Orthorhombic K2CoTe2 from first principles

The starting structure is a calculated one from the Alexandria database (agm002155327).

GPAW relaxed the cell in PBEsol, with GPAW's PBE PAW data sets, plane waves to 650 eV, Gaussian smearing of 0.1 eV. That geometry also served for r2SCAN (VASP).

Computing times, on virtual CPUs of a shared Intel Xeon server
Method | k-points | One run
PBEsol (GPAW) | 6×6×6 | 8.5 min on 8 CPUs
r2SCAN (VASP) | 6×6×6 | not given
HSE06 (VASP) | 4×4×4 | not given
One run is the wall time to compute the 10-atom cell from scratch, at fixed geometry with those k-points, plus any analysis of its bands, orbitals and charges, which differs between methods.

Spin-orbit coupling is left out of the properties listed below, though the crystal holds Te. The density of states is a broadened average over interpolated bands, and can be 20% or more from the value at the Fermi level itself. The spins were started parallel.

Property | PBEsol | r2SCAN
Band gap (eV) | 0.00 | 0.36
Formation energy (eV/atom) | −0.513 | n/a
Spin moment per atom (μB) | 0.58 | 0.60
Volume per atom (Å³) | 32.72 | n/a
Density of states within 0.4 eV of E_F (states/eV per atom) | 0.78 | n/a

It has no band gap in PBEsol, and the states at the Fermi level are mainly Co d.

In PBEsol an antiparallel order lies 17 meV per Co atom lower.

The crystal is orthorhombic (Ibam). Its primitive cell in POSCAR format:
K2CoTe2
1.0
-3.6155 6.9493 3.2558
3.6155 -6.9493 3.2558
3.6155 6.9493 -3.2558
K Co Te
4 2 4
Direct
0.858 0.6803 0.5383
0.142 0.3197 0.4617
0.642 0.1803 0.8223
0.358 0.8197 0.1777
0.75 0.75 0
0.25 0.25 0
0.6035 0.6869 0.2904
0.3965 0.3131 0.7096
0.8965 0.1869 0.0834
0.1035 0.8131 0.9166